Computed properties of Al4PAs3 (Amm2)

The starting structure is that of AlAs (F-43m), with 1/4 of the As replaced by P in one ordered arrangement.

Our DFT code relaxed the cell in PBEsol, with our DFT code's soft PAW datasets, plane waves to 420 eV, Gaussian smearing of 0.02 eV. That geometry also served for G0W0@PBE (VASP). A copy was also relaxed with the machine-learned potential SevenNet-0.

Computing times, on virtual CPUs of a shared Intel Xeon (Granite Rapids) server
Method | k-points | One run
PBEsol (our DFT code) | 6×4×4 | 38 s on 1 CPU
r2SCAN+rVV10 (our DFT code) | 6×4×4 | 35 s on 1 CPU
B3LYP (our DFT code) | 3×2×2 | 66 s on 1 CPU
G0W0@PBE (VASP) | 3×2×2 | not given
SevenNet-0 | n/a | under 1 s on 1 CPU
One run is the wall time to compute the 8-atom cell from scratch, at fixed geometry with those k-points, plus any analysis of its bands, orbitals and charges, which differs between methods.

The G0W0@PBE k-mesh misses a band edge, which was reached by a step of 0.68 eV along the PBEsol bands. The formation energy's elemental references include orthorhombic P.

Method | Band gap (eV) | Formation energy (eV/atom) | Volume per atom (Å³) | Bulk modulus (GPa)
PBEsol | 1.19 | −0.467 | 22.22 | 76
G0W0@PBE | 1.91 | n/a | n/a | n/a
SevenNet-0 | n/a | −0.533 | 22.79 | 77

In PBEsol the gap is indirect; the valence edge is mainly As p; the conduction edge is mainly Al p and As s. The hybrid B3LYP in our DFT code disagrees on the band gap, giving 2.61 eV.

At 0 K, PBEsol finds no imaginary vibration at the zone centre.

data_Al4PAs3
_symmetry_space_group_name_H-M 'Amm2'
_symmetry_Int_Tables_number 38
_cell_length_a 3.978
_cell_length_b 7.952
_cell_length_c 11.236
_cell_angle_alpha 90
_cell_angle_beta 90
_cell_angle_gamma 90
loop_
_atom_site_label
_atom_site_fract_x
_atom_site_fract_y
_atom_site_fract_z
Al1 0 0 0.0046
Al2 0 0 0.4997
Al3 0.5 0.245 0.2479
P1 0.5 0 0.1247
As1 0 0.2507 0.3749
As2 0.5 0 0.6254